Relaxed structures: SnGe5SeTe5

In SnGe5SeTe5, every Ge atom was replaced by Cd, Hg or Pb. Each began in the structure of SnGe5SeTe5, and the atoms and the lattice relaxed within its symmetry.

SnGe5SeTe5 (Pm), relaxed in PBEsol (VASP):
{"group": "Pm", "cell": {"a": 7.373, "b": 4.169, "c": 10.276, "beta": 91.08}, "sites": [["Ge", "1a", 0.3159, 0, 0.6791], ["Ge", "1a", 0.658, 0, 0.3349], ["Ge", "1a", 0.971, 0, 0.0155], ["Ge", "1b", 0.4987, 0.5, 0.9984], ["Ge", "1b", 0.8216, 0.5, 0.6711], ["Se", "1b", 0.8421, 0.5, 0.1523], ["Sn", "1b", 0.147, 0.5, 0.3263], ["Te", "1a", 0.0059, 0, 0.5088], ["Te", "1a", 0.3589, 0, 0.1545], ["Te", "1a", 0.6804, 0, 0.8296], ["Te", "1b", 0.1802, 0.5, 0.8364], ["Te", "1b", 0.5204, 0.5, 0.4931]]}

SnCd5SeTe5 (Pm), unstable to distortion according to a learned potential, relaxed in PBEsol (VASP):
{"group": "Pm", "cell": {"a": 7.629, "b": 4.356, "c": 11.32, "beta": 103.52}, "sites": [["Cd", "1a", 0.0335, 0, 0.0134], ["Cd", "1a", 0.2185, 0, 0.6813], ["Cd", "1a", 0.67, 0, 0.3903], ["Cd", "1b", 0.5355, 0.5, 0.0254], ["Cd", "1b", 0.7425, 0.5, 0.7424], ["Se", "1b", 0.9, 0.5, 0.1014], ["Sn", "1b", 0.2015, 0.5, 0.3026], ["Te", "1a", 0.0503, 0, 0.4328], ["Te", "1a", 0.4143, 0, 0.1526], ["Te", "1a", 0.5698, 0, 0.8338], ["Te", "1b", 0.1127, 0.5, 0.8211], ["Te", "1b", 0.5513, 0.5, 0.5027]]}

SnHg5SeTe5 (Pm), unstable to distortion according to a learned potential, relaxed in PBEsol (VASP):
{"group": "Pm", "cell": {"a": 7.347, "b": 4.237, "c": 10.423, "beta": 90.36}, "sites": [["Hg", "1a", 0.3317, 0, 0.6689], ["Hg", "1a", 0.671, 0, 0.3262], ["Hg", "1a", 0.9929, 0, 0.0086], ["Hg", "1b", 0.5063, 0.5, 0.996], ["Hg", "1b", 0.8279, 0.5, 0.6721], ["Se", "1b", 0.8495, 0.5, 0.1686], ["Sn", "1b", 0.1553, 0.5, 0.3264], ["Te", "1a", 0.3472, 0, 0.163], ["Te", "1a", 0.6689, 0, 0.8411], ["Te", "1a", 0.9906, 0, 0.4933], ["Te", "1b", 0.1611, 0.5, 0.8309], ["Te", "1b", 0.4975, 0.5, 0.5049]]}

SnPb5SeTe5 (Pm), relaxed in PBEsol (VASP):
{"group": "Pm", "cell": {"a": 7.788, "b": 4.496, "c": 11.02, "beta": 90.0}, "sites": [["Pb", "1a", 0.3336, 0, 0.3337], ["Pb", "1a", 0.6762, 0, 0.6765], ["Pb", "1a", 0.9911, 0, 0.99], ["Pb", "1b", 0.5079, 0.5, 0.993], ["Pb", "1b", 0.8324, 0.5, 0.3369], ["Se", "1b", 0.8395, 0.5, 0.8299], ["Sn", "1b", 0.1557, 0.5, 0.6727], ["Te", "1a", 0.0047, 0, 0.5042], ["Te", "1a", 0.3291, 0, 0.8286], ["Te", "1a", 0.6668, 0, 0.1666], ["Te", "1b", 0.1672, 0.5, 0.159], ["Te", "1b", 0.4958, 0.5, 0.509]]}

SnCd5SeTe5 (Pm), held on the lattice of SnGe5SeTe5, relaxed in r2SCAN (VASP):
{"group": "Pm", "cell": {"a": 7.768, "b": 4.191, "c": 10.383, "beta": 92.89}, "sites": [["Cd", "1a", 0.3309, 0, 0.6694], ["Cd", "1a", 0.6689, 0, 0.3288], ["Cd", "1a", 0.9869, 0, 0.0089], ["Cd", "1b", 0.5081, 0.5, 0.9998], ["Cd", "1b", 0.8276, 0.5, 0.6733], ["Se", "1b", 0.8506, 0.5, 0.165], ["Sn", "1b", 0.1534, 0.5, 0.326], ["Te", "1a", 0.3528, 0, 0.1568], ["Te", "1a", 0.659, 0, 0.8413], ["Te", "1a", 0.998, 0, 0.4947], ["Te", "1b", 0.1496, 0.5, 0.8312], ["Te", "1b", 0.5144, 0.5, 0.5047]]}

SnCd5SeTe5 (Pm), held on the lattice of SnGe5SeTe5, relaxed in PBEsol (VASP):
{"group": "Pm", "cell": {"a": 7.359, "b": 4.169, "c": 10.296, "beta": 91.19}, "sites": [["Cd", "1a", 0.333, 0, 0.6675], ["Cd", "1a", 0.6742, 0, 0.323], ["Cd", "1a", 0.9902, 0, 0.0087], ["Cd", "1b", 0.5115, 0.5, 0.9994], ["Cd", "1b", 0.8326, 0.5, 0.6735], ["Se", "1b", 0.8325, 0.5, 0.1655], ["Sn", "1b", 0.1576, 0.5, 0.3296], ["Te", "1a", 0.3401, 0, 0.1593], ["Te", "1a", 0.6693, 0, 0.8379], ["Te", "1a", 0.9896, 0, 0.5005], ["Te", "1b", 0.1655, 0.5, 0.8345], ["Te", "1b", 0.504, 0.5, 0.5006]]}
